Trigonal Ca2Y2Au3 from first principles

The starting structure is a calculated one from the Alexandria database (agm005558090).

How was it computed?
VASP relaxed the cell in r2SCAN, with PBE PAW potentials (Ca_sv, Y_sv, Au), a 450 eV cutoff, Gaussian smearing of 0.1 eV. A copy was also relaxed with PBEsol (GPAW) and the machine-learned potential PET-MAD-S 1.6.

Computing times, on virtual CPUs of a shared Intel Xeon server
Method | k-points | One run
r2SCAN (VASP) | 9×9×9 | not given
r2SCAN (GPAW) | 9×9×9 | 13 min on 8 CPUs
PBEsol (GPAW) | 9×9×9 | 3.6 min on 8 CPUs
SCAN+rVV10 (VASP) | 9×9×9 | not given
PET-MAD-S 1.6 | n/a | under 1 s on 1 CPU
One run is the wall time to compute the 7-atom cell from scratch, at fixed geometry with those k-points, plus any analysis of its bands, orbitals and charges, which differs between methods.

The density of states is a broadened average over interpolated bands, and can be 20% or more from the value at the Fermi level itself.

Where are the atoms?
The crystal is trigonal (R-3m). Its primitive cell in extended XYZ format, in Å:
7
Lattice="-5.0622 0 0 2.5311 4.384 0 2.5311 -1.4613 -8.2708" pbc="T T T"
Ca 2.531 1.461 -7.278
Ca -2.531 1.461 -0.993
Y 0 2.923 -5.218
Y 0 0 -3.053
Au 0 0 0
Au 0 2.923 -2.312
Au 0 0 -5.959

What does the calculation predict?
Method | Formation energy (eV/atom) | Volume per atom (Å³) | Bulk modulus (GPa) | Density of states at E_F (states/eV per atom)
r2SCAN | −0.746 | 26.22 | n/a | 0.69
PBEsol | −0.683 | 25.43 | n/a | 0.70
PET-MAD-S 1.6 | −0.725 | 26.33 | 53 | n/a

It has no band gap in r2SCAN, and the states at the Fermi level are mainly Y d and Au p.

What is known of its stability?
At 0 K, PET-MAD-S 1.6 finds no imaginary vibration in a supercell of 56 atoms.